Relaxed structures: Li2ClBr

Biaxial strain was applied to Li2ClBr in the (0001) plane. Positive strain is tensile. The atoms and the rest of the lattice relaxed, so that the only stress is the imposed one.

Li2ClBr (P3m1), -1% biaxial strain in the (0001) plane, relaxed in PBEsol:
{"group": "P3m1", "cell": {"a": 3.968, "c": 6.47}, "sites": [["Br", "1b", "1/3", "2/3", 0.4989], ["Cl", "1a", 0, 0, 0.0028], ["Li", "1a", 0, 0, 0.6411], ["Li", "1b", "1/3", "2/3", 0.1072]]}

Li2ClBr (P3m1), +1% biaxial strain in the (0001) plane, relaxed in PBEsol:
{"group": "P3m1", "cell": {"a": 4.049, "c": 6.33}, "sites": [["Br", "1b", "1/3", "2/3", 0.5041], ["Cl", "1a", 0, 0, 0.0072], ["Li", "1a", 0, 0, 0.637], ["Li", "1b", "1/3", "2/3", 0.1017]]}

Li2ClBr (P3m1), +2% biaxial strain in the (0001) plane, relaxed in PBEsol:
{"group": "P3m1", "cell": {"a": 4.089, "c": 6.253}, "sites": [["Br", "1b", "1/3", "2/3", 0.5071], ["Cl", "1a", 0, 0, 0.0097], ["Li", "1a", 0, 0, 0.6347], ["Li", "1b", "1/3", "2/3", 0.0985]]}

Li2ClBr (P3m1), +2% biaxial strain in the (0001) plane, other dimensions held, relaxed in PBEsol:
{"group": "P3m1", "cell": {"a": 4.089, "c": 6.403}, "sites": [["Br", "1b", "1/3", "2/3", 0.5043], ["Cl", "1a", 0, 0, 0.0062], ["Li", "1a", 0, 0, 0.637], ["Li", "1b", "1/3", "2/3", 0.1025]]}
